Relaxed structures from a DFT study of H on O's site in PbZrO3 (Pbam)

They can include metastable forms and reference structures, such as a clean host or a free molecule. Learned potentials proposed many of the starting structures, and made any amorphous part.

A periodic cell (HO95Pb32Zr32, atomic moments summing to 0.5 μB), relaxed in r2SCAN:
160
Lattice="0 11.8259 -8.2202 0 -11.8259 -8.2202 -11.8314 0 -8.2202" pbc="T T T"
O -8.885 0.003 -22.472
O -10.521 -1.825 -20.55
Pb -10.692 1.508 -20.558
O -10.198 4.063 -20.55
O -5.92 0.001 -18.876
O -11.82 -5.89 -18.648
Zr -10.408 -7.361 -18.492
Zr -10.328 -1.489 -18.546
O -8.905 -0.024 -18.514
Zr -7.468 1.452 -18.488
Zr -10.406 4.443 -18.493
O -9.094 -3.16 -18.439
O -6.113 -2.8 -18.281
O -11.626 2.798 -18.266
O -5.737 2.82 -18.247
O -8.69 3.079 -18.235
Pb -10.606 -10.275 -16.441
Pb -7.687 -7.443 -16.441
O -10.065 -7.067 -16.44
O -7.699 -4.663 -16.44
Pb -10.109 -4.24 -16.439
H -10.061 -1.762 -16.44
Pb -7.152 -1.521 -16.44
O -4.732 -1.138 -16.44
O -7.072 1.12 -16.44
O -1.181 1.151 -16.44
Pb -10.674 1.487 -16.441
Pb -4.712 1.534 -16.441
Pb -7.665 4.375 -16.441
O -10.054 4.795 -16.44
O -7.714 7.052 -16.44
Pb -10.093 7.432 -16.439
O -11.628 -9.012 -14.612
O -8.687 -8.742 -14.648
O -3.144 -3.085 -14.625
O -6.112 -2.801 -14.599
O -0.205 -2.803 -14.625
O -11.624 2.797 -14.614
O -5.735 2.819 -14.633
O -8.687 3.081 -14.644
O -2.771 3.1 -14.634
O -9.07 8.73 -14.617
Zr -7.457 -10.363 -14.38
Zr -10.407 -7.362 -14.388
Zr -4.496 -7.374 -14.376
Zr -7.332 -4.442 -14.378
O -9.093 -3.16 -14.442
Zr -4.386 -1.467 -14.385
O -8.902 -0.026 -14.364
Zr -7.467 1.453 -14.392
Zr -1.539 1.481 -14.395
Zr -10.405 4.442 -14.387
Zr -4.495 4.444 -14.383
Zr -7.336 7.377 -14.39
Zr -10.297 10.362 -14.396
Zr -10.327 -1.488 -14.333
O -5.897 5.927 -14.259
O -11.819 -5.891 -14.233
O -5.908 -5.907 -14.244
O -2.949 -0.003 -14.207
O -8.842 -5.949 -13.993
O -2.96 -5.895 -13.992
O -5.92 0.001 -14.004
O -0.015 -0.003 -14.008
O -8.857 5.891 -14.01
O -2.941 5.912 -14.011
Pb -10.01 -4.435 -12.361
Pb -1.203 -1.419 -12.391
Pb -4.114 7.388 -12.356
Pb -4.776 -10.361 -12.327
O -7.276 -10.013 -12.321
O -4.291 -7.735 -12.324
Pb -7.711 -7.375 -12.325
Pb -1.804 -7.356 -12.328
Pb -4.115 -4.438 -12.304
O -7.499 -4.1 -12.312
O -1.6 -4.059 -12.318
O -10.521 -1.825 -12.329
O -4.596 -1.831 -12.324
Pb -7.052 -1.495 -12.321
Pb -10.692 1.508 -12.322
Pb -4.775 1.464 -12.332
O -7.276 1.813 -12.339
O -1.314 1.849 -12.342
O -10.198 4.063 -12.33
O -4.291 4.091 -12.336
Pb -7.711 4.45 -12.336
Pb -1.804 4.47 -12.332
Pb -10.01 7.391 -12.299
O -7.499 7.725 -12.349
O -4.596 9.996 -12.336
Pb -7.052 10.33 -12.339
O -5.918 -0.001 -10.656
O -8.842 5.877 -10.667
O -2.96 5.93 -10.667
O -8.856 -5.936 -10.65
O -2.941 -5.914 -10.648
O -0.033 -0.016 -10.636
O -2.978 0.026 -10.452
O -5.898 -5.899 -10.402
O -8.886 0.003 -10.408
O -5.909 5.919 -10.417
O -0.008 5.901 -10.413
Zr -1.54 -10.346 -10.265
Zr -4.495 -7.382 -10.277
Zr -7.336 -4.449 -10.27
Zr -1.421 -4.425 -10.265
Zr -10.297 -1.464 -10.264
Zr -4.374 -1.46 -10.267
Zr -7.458 1.463 -10.28
Zr -1.553 1.488 -10.293
Zr -4.497 4.452 -10.284
Zr -7.333 7.384 -10.282
Zr -1.42 7.378 -10.285
Zr -4.386 10.359 -10.275
O -3.163 -3.11 -10.067
O -2.762 3.128 -10.069
O -2.773 -8.727 -10.026
O -9.072 -3.097 -10.044
O -6.11 -2.809 -10.024
O -11.63 2.815 -10.048
O -5.728 2.819 -10.044
O -8.689 3.083 -10.011
O -3.145 8.74 -10.036
O -0.207 9.023 -10.035
O -0.146 -2.828 -9.92
Pb -1.749 -7.413 -8.221
O -4.129 -7.044 -8.22
O -1.8 -4.798 -8.22
Pb -4.174 -4.396 -8.219
Pb -7.132 -1.523 -8.219
Pb -1.174 -1.409 -8.219
O -10.66 -1.143 -8.22
O -4.746 -1.12 -8.22
O -7.086 1.141 -8.22
O -1.273 1.258 -8.22
Pb -4.709 1.536 -8.22
Pb -1.741 4.372 -8.221
O -4.125 4.769 -8.22
O -1.778 7.056 -8.22
Pb -4.158 7.438 -8.219
Pb -1.225 10.293 -8.22
O -0.144 -2.829 -6.52
O -3.162 -3.109 -6.373
O -6.108 -2.809 -6.415
O -5.725 2.817 -6.396
O -2.759 3.13 -6.37
Zr -1.42 -4.425 -6.175
Zr -4.373 -1.46 -6.172
Zr -1.42 7.379 -6.154
Zr -1.552 1.489 -6.147
O -2.976 0.025 -5.989
O -0.007 5.901 -6.026
O -5.918 -0.001 -5.784
O -0.032 -0.017 -5.803
O -1.599 -4.06 -4.122
O -1.314 1.849 -4.098
Pb -1.203 -1.419 -4.048
O -0.015 -0.003 -2.431
O -2.951 -0.003 -2.232

A periodic cell (HO47Pb16Zr16, charge -1), relaxed in r2SCAN:
80
Lattice="-5.9157 0 8.2202 5.9157 0 8.2202 0 11.8259 0" pbc="T T T"
O -0.159 8.989 1.646
O 0.19 2.8 1.936
Zr -1.41 7.368 2.023
Zr 1.423 4.489 2.068
O -0.032 5.864 2.21
O -0.015 11.801 2.387
Pb -1.787 4.473 4.04
Pb 1.115 1.508 4.066
O -1.35 1.79 4.131
O 1.65 4.061 4.114
Pb 1.808 7.53 4.143
O -1.472 7.658 4.052
O 1.279 9.997 4.072
Pb -1.169 10.297 4.239
O 0.021 0.005 5.794
O -2.868 5.812 5.846
O 3.018 5.844 5.827
O -3.144 8.661 5.981
O 2.952 11.809 6.045
Zr 4.369 1.449 6.147
O 0.05 5.943 6.103
Zr -1.433 7.356 6.13
Zr -1.532 1.438 6.185
Zr 1.424 4.452 6.157
O -0.243 9.065 6.242
Zr -4.42 10.347 6.187
Zr 1.52 10.366 6.179
O -2.933 11.738 6.174
O 2.732 8.671 6.279
O 0.176 2.823 6.409
O -2.8 3.006 6.448
O 3.119 3.058 6.41
O -1.152 1.161 8.221
O 4.704 1.226 8.221
Pb 1.206 1.538 8.218
Pb -4.696 1.738 8.22
Pb -1.838 4.304 8.224
Pb 4.145 4.357 8.215
O -4.251 4.471 8.219
O 1.789 4.771 8.22
O 4.042 7.023 8.219
Pb 1.713 7.412 8.219
O -1.668 7.51 8.217
Pb -4.198 7.905 8.222
Pb -1.431 10.119 8.216
Pb 4.633 10.42 8.221
O 1.288 10.535 8.22
H -5.089 10.988 8.218
O 0.174 2.826 10.028
O -2.801 3.003 9.989
O 3.126 3.067 10.036
O 2.736 8.676 10.158
O -0.243 9.065 10.195
Zr -1.531 1.436 10.255
Zr 4.368 1.448 10.293
Zr 1.423 4.453 10.281
O 0.047 5.942 10.342
Zr -1.436 7.358 10.305
Zr -4.422 10.35 10.252
Zr 1.521 10.364 10.261
O -2.932 11.735 10.269
O -3.151 8.653 10.449
O 2.949 11.814 10.396
O 0.023 0.008 10.649
O -2.864 5.804 10.578
O 3.008 5.856 10.621
Pb -1.164 10.303 12.206
O -1.349 1.792 12.31
O 1.648 4.058 12.323
Pb 1.805 7.52 12.301
Pb 1.116 1.505 12.373
Pb -1.786 4.477 12.388
O -1.488 7.651 12.385
O 1.275 10.002 12.367
O -0.016 11.802 14.051
O -0.022 5.874 14.224
Zr 1.425 4.488 14.369
Zr -1.409 7.366 14.417
O 0.186 2.805 14.508
O -0.161 8.991 14.789

A periodic cell (HO47Pb16Zr16, charge +1), relaxed in HSE06:
80
Lattice="-5.9157 0 8.2202 5.9157 0 8.2202 0 11.8259 0" pbc="T T T"
O -0.099 8.95 1.711
O 0.181 2.828 1.816
Zr 1.41 4.445 2.059
Zr -1.393 7.378 2.055
O -0.017 5.89 2.208
Zr 1.513 10.336 2.185
O -0.009 11.775 2.313
O -1.318 1.757 4.114
O 1.627 4.106 4.11
Pb -1.835 4.407 4.056
Pb 1.829 7.283 4.141
O -1.635 7.748 4.096
O 1.349 10.003 4.135
Pb 1.101 1.512 4.198
Pb -1.175 10.353 4.27
O -2.966 5.923 5.79
O 2.942 5.93 5.805
O -0.007 11.809 5.806
O 2.913 0.028 6.044
O 0.005 5.912 6.017
O -2.93 11.753 6.079
Zr 4.369 1.437 6.156
Zr -1.572 1.451 6.176
Zr 1.403 4.44 6.168
Zr -1.418 7.362 6.164
Zr 1.554 10.356 6.201
O 0.199 2.785 6.337
O 3.158 3.098 6.336
O -0.209 9.023 6.339
O -2.781 3.07 6.386
O -3.128 8.773 6.45
O 2.825 8.775 6.461
O -1.174 1.183 8.22
O 4.685 1.225 8.22
Pb 1.174 1.532 8.216
Pb -4.798 1.589 8.213
Pb 4.143 4.326 8.217
Pb -1.807 4.368 8.217
O -4.136 4.709 8.219
O 1.762 4.678 8.22
O 4.146 7.03 8.22
O -1.735 7.068 8.22
Pb 1.827 7.439 8.222
Pb -4.147 7.496 8.222
Pb -1.255 10.262 8.222
Pb 4.733 10.259 8.219
H -4.749 10.648 8.22
O 1.161 10.649 8.22
O -3.123 8.779 9.987
O 2.831 8.782 9.977
O 0.206 2.78 10.107
O -2.773 3.078 10.059
O 3.165 3.106 10.107
O -0.203 9.019 10.099
Zr 1.554 10.357 10.239
Zr -1.573 1.449 10.262
Zr 4.37 1.437 10.281
Zr 1.403 4.442 10.27
Zr -1.418 7.363 10.277
O 2.906 0.036 10.394
O -0.002 5.905 10.424
O -2.936 11.758 10.36
O 2.937 5.935 10.634
O -0.012 11.806 10.632
O -2.971 5.928 10.65
Pb 1.103 1.515 12.231
Pb -1.175 10.355 12.174
O -1.317 1.754 12.325
O 1.628 4.104 12.328
Pb 1.83 7.283 12.308
O -1.635 7.749 12.344
O 1.346 10.006 12.305
Pb -1.837 4.407 12.369
O -0.006 11.777 14.135
O -0.01 5.897 14.23
Zr 1.514 10.336 14.255
Zr 1.411 4.445 14.378
Zr -1.393 7.377 14.384
O 0.176 2.833 14.625
O -0.103 8.953 14.726

A periodic cell (HO47Pb16Zr16, net moment 1 μB), relaxed in HSE06:
80
Lattice="-5.9157 0 8.2202 5.9157 0 8.2202 0 11.8259 0" pbc="T T T"
O -0.116 8.963 1.693
O 0.192 2.797 1.89
Zr 1.404 4.453 2.045
Zr -1.405 7.377 2.038
Zr 1.505 10.344 2.12
O 0.005 5.912 2.162
O -0.051 11.779 2.375
Pb 1.07 1.55 4.142
O -1.358 1.763 4.132
O 1.628 4.093 4.106
Pb -1.847 4.473 4.094
Pb 1.863 7.408 4.086
O -1.557 7.69 4.076
O 1.29 10.032 4.112
Pb -1.148 10.366 4.225
O -2.927 5.872 5.793
O 2.978 5.889 5.809
O -0.039 11.797 5.827
O 2.908 0.026 6.041
Zr 4.342 1.46 6.142
O 0.006 5.914 6.061
O -2.984 11.785 6.15
Zr -1.575 1.455 6.186
Zr 1.409 4.459 6.155
Zr -1.412 7.373 6.152
O -3.158 8.685 6.169
Zr 1.55 10.362 6.182
O 0.19 2.801 6.349
O 2.761 8.723 6.349
O -0.208 9.026 6.337
O -2.785 3.067 6.418
O 3.126 3.086 6.366
O -1.161 1.178 8.22
O 4.652 1.297 8.22
Pb -4.811 1.522 8.216
Pb 1.181 1.565 8.217
Pb 4.112 4.328 8.217
Pb -1.837 4.368 8.217
O -4.162 4.704 8.219
O 1.767 4.715 8.219
O 4.092 7.038 8.219
O -1.764 7.242 8.22
Pb 1.791 7.446 8.222
Pb -4.168 7.645 8.22
H -4.164 9.986 8.218
Pb -1.2 10.271 8.22
Pb 4.803 10.387 8.223
O 1.167 10.624 8.22
O -2.782 3.069 10.021
O 0.192 2.8 10.09
O 3.13 3.091 10.075
O 2.765 8.728 10.09
O -0.207 9.026 10.102
Zr -1.574 1.456 10.253
Zr 4.342 1.461 10.297
Zr 1.409 4.458 10.283
Zr -1.412 7.374 10.287
O -3.158 8.686 10.268
Zr 1.55 10.362 10.259
O -2.985 11.786 10.29
O 2.904 0.03 10.4
O 0.004 5.912 10.379
O -2.928 5.872 10.645
O 2.974 5.894 10.63
O -0.039 11.798 10.615
Pb -1.148 10.368 12.215
Pb 1.072 1.545 12.296
O -1.359 1.764 12.308
O 1.629 4.094 12.331
Pb -1.847 4.472 12.339
O 1.287 10.034 12.329
Pb 1.861 7.406 12.356
O -1.561 7.691 12.363
O -0.047 11.785 14.065
O 0.009 5.917 14.275
Zr 1.504 10.343 14.322
Zr 1.404 4.454 14.391
Zr -1.406 7.377 14.402
O 0.187 2.802 14.553
O -0.118 8.965 14.746

A periodic cell (HO47Pb16Zr16, charge -1), relaxed in HSE06:
80
Lattice="-5.9157 0 8.2202 5.9157 0 8.2202 0 11.8259 0" pbc="T T T"
O -0.098 8.955 1.684
O 0.157 2.805 2.026
Zr 1.387 4.423 2.034
Zr -1.402 7.372 2.033
O 0.018 5.918 2.123
O -0.086 11.788 2.43
Pb 1.052 1.561 4.111
O 1.653 4.114 4.111
Pb -1.856 4.483 4.124
Pb 1.86 7.454 4.079
O -1.507 7.649 4.067
O 1.267 10.052 4.091
O -1.416 1.743 4.153
Pb -1.125 10.387 4.205
O -2.922 5.881 5.808
O 2.992 5.883 5.826
O -0.073 11.783 5.849
O 2.882 0.052 6.016
Zr 4.336 1.482 6.135
O 0.01 5.917 6.091
Zr -1.41 7.379 6.14
O -3.141 8.687 6.086
O -3.053 0.01 6.241
Zr -1.585 1.462 6.193
Zr 1.416 4.468 6.154
Zr -4.421 10.322 6.163
Zr 1.56 10.367 6.168
O 0.188 2.81 6.346
O 2.748 8.709 6.287
O -0.19 9.018 6.346
O -2.767 3.105 6.386
O 3.109 3.088 6.394
Pb -4.759 1.223 8.218
O -1.162 1.218 8.22
O 4.655 1.317 8.221
Pb 1.176 1.582 8.218
Pb 4.117 4.328 8.218
Pb -1.85 4.363 8.218
O -4.165 4.694 8.218
O 1.773 4.734 8.219
O 4.073 7.046 8.219
O -1.774 7.31 8.219
Pb 1.784 7.449 8.222
Pb -4.169 7.598 8.219
H -3.989 9.776 8.216
Pb -1.159 10.245 8.218
Pb 4.882 10.474 8.223
O 1.193 10.609 8.221
O 3.113 3.091 10.047
O 0.187 2.81 10.093
O -2.765 3.105 10.053
O -0.191 9.019 10.094
O -3.053 0.01 10.198
Zr -1.584 1.462 10.247
O 2.752 8.713 10.152
Zr 4.335 1.482 10.304
Zr 1.415 4.467 10.284
O 0.009 5.918 10.348
Zr -1.412 7.379 10.298
O -3.142 8.686 10.348
Zr -4.421 10.323 10.278
Zr 1.559 10.367 10.274
O 2.879 0.054 10.426
O -2.922 5.879 10.627
O 2.988 5.888 10.613
O -0.073 11.786 10.594
Pb -1.124 10.39 12.236
Pb 1.053 1.555 12.329
O -1.417 1.744 12.288
O 1.653 4.117 12.326
Pb -1.856 4.48 12.31
O 1.263 10.055 12.35
Pb 1.858 7.451 12.362
O -1.515 7.652 12.372
O -0.081 11.796 14.011
O 0.022 5.924 14.311
O 0.151 2.813 14.415
Zr 1.386 4.424 14.403
Zr -1.404 7.372 14.407
O -0.099 8.957 14.754

A periodic cell (HO47Pb16Zr16, net moment 1 μB), relaxed in HSE06:
80
Lattice="-5.9157 0 8.2202 5.9157 0 8.2202 0 11.8259 0" pbc="T T T"
O -0.123 8.972 1.7
O 0.173 2.82 1.852
Zr 1.402 4.452 2.046
Zr -1.401 7.381 2.032
Zr 1.49 10.344 2.112
O 0 5.91 2.159
O -0.034 11.808 2.401
O -1.362 1.78 4.138
O 1.625 4.104 4.104
Pb -1.844 4.468 4.054
Pb 1.859 7.422 4.099
O -1.555 7.686 4.073
O 1.294 10.031 4.109
Pb 1.075 1.502 4.168
Pb -1.156 10.343 4.259
O -2.918 5.87 5.801
O 2.988 5.883 5.813
O -0.023 11.812 5.819
O 2.896 0.032 6.04
Zr 4.352 1.447 6.136
O 0.029 5.936 6.075
Zr -1.418 7.363 6.146
O -2.954 11.758 6.141
Zr -1.581 1.456 6.182
Zr 1.408 4.454 6.153
O -3.157 8.691 6.166
Zr 1.555 10.353 6.18
O 2.753 8.709 6.33
O -0.226 9.046 6.306
O 0.182 2.806 6.361
O -2.806 3.047 6.445
O 3.123 3.083 6.352
O -1.165 1.165 8.22
O 4.631 1.288 8.225
Pb -4.818 1.534 8.199
Pb 1.172 1.553 8.208
Pb 4.131 4.308 8.204
Pb -1.847 4.359 8.213
O -4.158 4.723 8.219
O 1.768 4.713 8.22
O 4.089 7.043 8.218
O -1.756 7.271 8.219
Pb 1.791 7.414 8.212
Pb -4.169 7.651 8.209
H -4.153 9.981 8.219
Pb -1.222 10.265 8.207
Pb 4.805 10.407 8.205
O 1.167 10.602 8.216
O -2.794 3.053 10.003
O 0.197 2.794 10.099
O 3.135 3.097 10.098
O 2.755 8.716 10.104
O -0.235 9.052 10.143
Zr 1.559 10.36 10.246
Zr -1.583 1.45 10.251
Zr 4.353 1.46 10.301
Zr 1.41 4.459 10.278
Zr -1.424 7.359 10.284
O -3.156 8.692 10.281
O -2.965 11.762 10.303
O 2.902 0.035 10.399
O 0.024 5.932 10.372
O -2.917 5.871 10.636
O 2.972 5.895 10.635
O -0.023 11.81 10.604
Pb -1.162 10.317 12.133
Pb 1.073 1.533 12.233
O -1.349 1.753 12.306
O 1.626 4.094 12.332
Pb 1.861 7.405 12.332
O 1.288 10.05 12.324
Pb -1.852 4.47 12.368
O -1.557 7.694 12.364
O -0.026 11.805 14.135
O 0.013 5.923 14.274
Zr 1.498 10.347 14.305
Zr 1.405 4.455 14.388
Zr -1.399 7.38 14.403
O 0.161 2.834 14.594
O -0.116 8.971 14.748

A periodic cell (HO47Pb16Zr16, charge +1), relaxed in DD-RSH-CAM:
80
Lattice="-5.9157 0 8.2202 5.9157 0 8.2202 0 11.8259 0" pbc="T T T"
O 0.02 11.787 1.619
O -0.139 8.981 1.857
Zr 1.411 4.479 2.033
Zr -1.378 7.357 2.022
O 0.224 2.801 2.104
O -0.007 5.898 2.108
Zr 1.481 10.378 2.176
O -1.218 1.444 4.105
Pb 1.149 1.831 4.127
O 1.641 4.154 4.114
Pb -1.873 4.393 4.1
O -1.609 7.705 4.096
O 1.177 10.331 4.141
Pb 1.87 7.351 4.238
Pb -1.236 10.021 4.341
O -2.96 5.918 5.796
O 2.955 5.921 5.801
Zr -1.569 1.397 6.139
O 0.022 5.925 6.074
Zr 4.38 1.429 6.154
O 0.216 2.811 6.151
O -2.74 3.082 6.193
O 3.181 3.083 6.198
Zr 1.415 4.471 6.188
Zr -1.438 7.294 6.188
O 2.734 8.719 6.207
O -3.152 8.801 6.239
O -0.251 9.007 6.166
Zr 1.561 10.408 6.183
O -2.983 11.792 6.202
O 2.977 11.811 6.262
O -0.02 11.799 6.469
Pb -4.819 1.457 8.215
Pb 1.051 1.497 8.21
O -1.331 1.706 8.22
O 4.609 1.76 8.22
Pb -1.812 4.056 8.22
Pb 4.128 4.103 8.216
O -4.164 4.462 8.219
O 1.753 4.458 8.219
O -1.749 7.333 8.22
O 4.127 7.315 8.219
Pb 1.813 7.686 8.222
Pb -4.136 7.76 8.227
H -4.46 10.107 8.218
O 1.312 10.084 8.22
Pb -1.127 10.28 8.22
Pb 4.723 10.343 8.22
O -0.022 11.797 9.976
O -2.738 3.084 10.25
O 3.182 3.084 10.246
O 2.738 8.721 10.23
O -3.15 8.803 10.194
O -2.984 11.794 10.238
O 2.977 11.811 10.18
Zr -1.567 1.397 10.298
Zr 4.381 1.43 10.284
O 0.216 2.812 10.294
Zr 1.416 4.471 10.25
Zr -1.437 7.294 10.253
O -0.248 9.004 10.274
Zr 1.562 10.409 10.257
O 0.02 5.923 10.365
O -2.961 5.917 10.639
O 2.954 5.922 10.64
Pb -1.234 10.02 12.101
Pb 1.871 7.35 12.21
O -1.22 1.446 12.335
Pb 1.148 1.831 12.304
O 1.642 4.153 12.325
Pb -1.873 4.39 12.329
O -1.612 7.703 12.344
O 1.177 10.332 12.299
O 0.223 2.801 14.34
O -0.005 5.899 14.33
Zr 1.481 10.376 14.263
Zr 1.411 4.477 14.404
Zr -1.377 7.354 14.417
O -0.144 8.985 14.575
O 0.02 11.788 14.821

A periodic cell (HO47Pb16Zr16, net moment 1 μB), relaxed in DD-RSH-CAM:
80
Lattice="-5.9157 0 8.2202 5.9157 0 8.2202 0 11.8259 0" pbc="T T T"
O -0.115 8.966 1.714
O 0.196 2.808 1.934
Zr 1.397 4.472 2.045
Zr -1.397 7.36 2.035
O 0.006 5.915 2.141
Zr 1.49 10.363 2.144
O -0.033 11.798 2.341
Pb 1.049 1.623 4.147
O -1.343 1.74 4.134
O 1.645 4.12 4.107
Pb -1.889 4.421 4.078
Pb 1.898 7.471 4.098
O -1.588 7.652 4.076
O 1.281 10.054 4.121
Pb -1.128 10.319 4.31
O -2.931 5.874 5.841
O 2.983 5.88 5.867
O -0.043 11.785 5.889
O 2.922 0.019 6.077
Zr 4.355 1.435 6.136
O 0.004 5.916 6.097
Zr -1.419 7.34 6.148
O -3.167 8.7 6.119
O -2.977 11.773 6.142
Zr -1.585 1.426 6.18
Zr 1.408 4.487 6.158
Zr 1.565 10.39 6.186
O 0.209 2.801 6.299
O 3.146 3.079 6.313
O 2.748 8.722 6.315
O -0.236 9.029 6.27
O -2.778 3.061 6.368
O -1.192 1.342 8.22
O 4.662 1.387 8.221
Pb -4.838 1.568 8.217
Pb 1.131 1.671 8.218
Pb -1.873 4.24 8.218
Pb 4.081 4.229 8.217
O -4.177 4.58 8.219
O 1.743 4.556 8.219
O 4.104 7.133 8.219
O -1.743 7.414 8.22
Pb 1.841 7.546 8.221
Pb -4.14 7.698 8.22
H -4.169 9.989 8.219
Pb -1.167 10.133 8.219
Pb 4.828 10.347 8.222
O 1.182 10.456 8.22
O 0.21 2.801 10.142
O -2.775 3.063 10.073
O 3.149 3.083 10.129
O 2.751 8.726 10.124
O -0.236 9.03 10.169
Zr -1.584 1.426 10.259
Zr 4.355 1.434 10.303
Zr 1.407 4.488 10.28
O 0.002 5.914 10.343
Zr -1.42 7.341 10.291
O -3.168 8.7 10.316
Zr 1.565 10.39 10.254
O -2.978 11.774 10.296
O 2.919 0.021 10.363
O -2.932 5.875 10.596
O 2.981 5.882 10.572
O -0.043 11.787 10.554
Pb -1.128 10.321 12.132
Pb 1.049 1.618 12.289
O -1.344 1.741 12.306
O 1.645 4.122 12.331
Pb 1.897 7.468 12.348
O 1.278 10.056 12.319
Pb -1.889 4.42 12.352
O -1.593 7.654 12.363
O -0.03 11.803 14.099
O 0.009 5.919 14.296
Zr 1.49 10.361 14.297
Zr 1.397 4.472 14.392
Zr -1.397 7.36 14.404
O 0.192 2.812 14.51
O -0.116 8.967 14.724

A periodic cell (HO47Pb16Zr16, charge -1), relaxed in DD-RSH-CAM:
80
Lattice="-5.9157 0 8.2202 5.9157 0 8.2202 0 11.8259 0" pbc="T T T"
O -0.096 8.959 1.701
Zr 1.38 4.444 2.03
Zr -1.389 7.355 2.027
O 0.159 2.821 2.086
O 0.021 5.926 2.104
Zr 1.491 10.333 2.081
O -0.068 11.804 2.415
Pb 1.031 1.64 4.096
O 1.667 4.148 4.112
Pb -1.895 4.445 4.131
Pb 1.903 7.505 4.1
O -1.555 7.613 4.062
O 1.263 10.071 4.104
O -1.399 1.715 4.155
Pb -1.1 10.367 4.263
O -2.922 5.878 5.855
O 2.996 5.877 5.89
O -0.078 11.771 5.909
O 2.903 0.039 6.056
Zr 4.342 1.466 6.131
O 0.006 5.919 6.102
Zr -1.415 7.349 6.131
O -3.148 8.694 6.061
Zr -1.596 1.437 6.186
Zr 1.415 4.496 6.154
Zr 1.57 10.395 6.175
O -3.042 11.824 6.238
O 0.197 2.819 6.296
O -2.771 3.095 6.335
O 2.736 8.711 6.268
O -0.213 9.014 6.277
O 3.124 3.078 6.357
Pb -4.777 1.197 8.218
O -1.198 1.401 8.221
O 4.674 1.367 8.221
Pb 1.127 1.712 8.218
Pb -1.886 4.241 8.219
Pb 4.074 4.259 8.219
O -4.178 4.617 8.218
O 1.739 4.569 8.22
O 4.089 7.133 8.219
O -1.748 7.46 8.219
Pb -4.132 7.638 8.219
Pb 1.839 7.564 8.221
H -3.991 9.745 8.216
Pb -1.147 10.098 8.218
O 1.206 10.439 8.22
Pb 4.888 10.431 8.223
O 0.196 2.82 10.144
O -2.77 3.095 10.105
O 3.127 3.08 10.085
O 2.74 8.713 10.171
O -0.214 9.016 10.162
O -3.042 11.823 10.202
Zr -1.595 1.437 10.254
Zr 4.341 1.465 10.31
Zr 1.413 4.496 10.284
O 0.005 5.92 10.338
Zr -1.418 7.35 10.308
Zr 1.57 10.393 10.266
O 2.901 0.039 10.385
O -3.151 8.692 10.373
O 2.994 5.88 10.55
O -0.076 11.775 10.535
O -2.921 5.876 10.579
Pb -1.099 10.37 12.177
Pb 1.032 1.635 12.344
O -1.399 1.717 12.285
O 1.668 4.15 12.326
Pb -1.894 4.443 12.301
Pb 1.902 7.5 12.343
O 1.259 10.074 12.336
O -1.561 7.616 12.377
O -0.064 11.812 14.025
O 0.025 5.931 14.331
O 0.155 2.827 14.355
Zr 1.38 4.444 14.406
Zr -1.39 7.355 14.412
Zr 1.491 10.332 14.36
O -0.096 8.96 14.737

A periodic cell (HO47Pb16Zr16, net moment 1 μB), relaxed in DD-RSH-CAM:
80
Lattice="-5.9157 0 8.2202 5.9157 0 8.2202 0 11.8259 0" pbc="T T T"
O -0.117 8.965 1.718
O 0.18 2.827 1.914
Zr 1.396 4.466 2.047
Zr -1.391 7.362 2.031
O 0.003 5.914 2.144
Zr 1.477 10.361 2.136
O -0.02 11.823 2.367
Pb -1.887 4.408 4.034
O -1.345 1.756 4.139
O 1.646 4.133 4.107
Pb 1.895 7.479 4.104
O -1.585 7.655 4.076
O 1.281 10.051 4.12
Pb 1.042 1.577 4.171
Pb -1.141 10.299 4.332
O -2.925 5.876 5.856
O 2.993 5.875 5.868
O -0.025 11.801 5.878
O 2.916 0.023 6.08
Zr 4.365 1.426 6.13
O 0.021 5.932 6.105
Zr -1.426 7.328 6.143
O -3.166 8.704 6.12
O -2.955 11.751 6.138
Zr -1.594 1.426 6.178
Zr 1.405 4.483 6.156
Zr 1.569 10.387 6.182
O 0.204 2.805 6.308
O 3.147 3.082 6.301
O 2.74 8.712 6.3
O -0.248 9.042 6.253
O -2.795 3.046 6.39
O -1.191 1.332 8.22
O 4.643 1.392 8.226
Pb -4.847 1.58 8.195
Pb 1.124 1.657 8.206
Pb -1.886 4.242 8.216
Pb 4.098 4.213 8.202
O -4.177 4.59 8.219
O 1.749 4.553 8.219
O 4.103 7.137 8.219
O -1.732 7.437 8.218
Pb 1.844 7.531 8.213
Pb -4.142 7.707 8.203
H -4.162 9.982 8.22
Pb -1.184 10.121 8.205
O 1.178 10.44 8.216
Pb 4.832 10.36 8.206
O -2.784 3.05 10.059
O 2.741 8.718 10.135
O 0.218 2.794 10.152
O 3.154 3.092 10.153
O -0.255 9.045 10.189
Zr 1.57 10.392 10.246
Zr -1.596 1.419 10.256
Zr 4.364 1.435 10.305
Zr 1.408 4.49 10.274
O 0.017 5.929 10.336
Zr -1.432 7.324 10.286
O -3.161 8.707 10.329
O -2.964 11.753 10.301
O 2.917 0.028 10.362
O -0.027 11.8 10.543
O -2.922 5.874 10.583
O 2.978 5.886 10.581
Pb -1.157 10.272 12.06
Pb 1.049 1.609 12.215
O -1.333 1.73 12.305
O 1.643 4.123 12.329
Pb 1.9 7.464 12.325
O 1.271 10.072 12.314
Pb -1.896 4.412 12.384
O -1.583 7.661 12.361
O -0.011 11.82 14.186
O 0.013 5.924 14.295
Zr 1.485 10.364 14.282
Zr 1.399 4.47 14.387
Zr -1.392 7.36 14.403
O 0.169 2.84 14.541
O -0.11 8.965 14.734
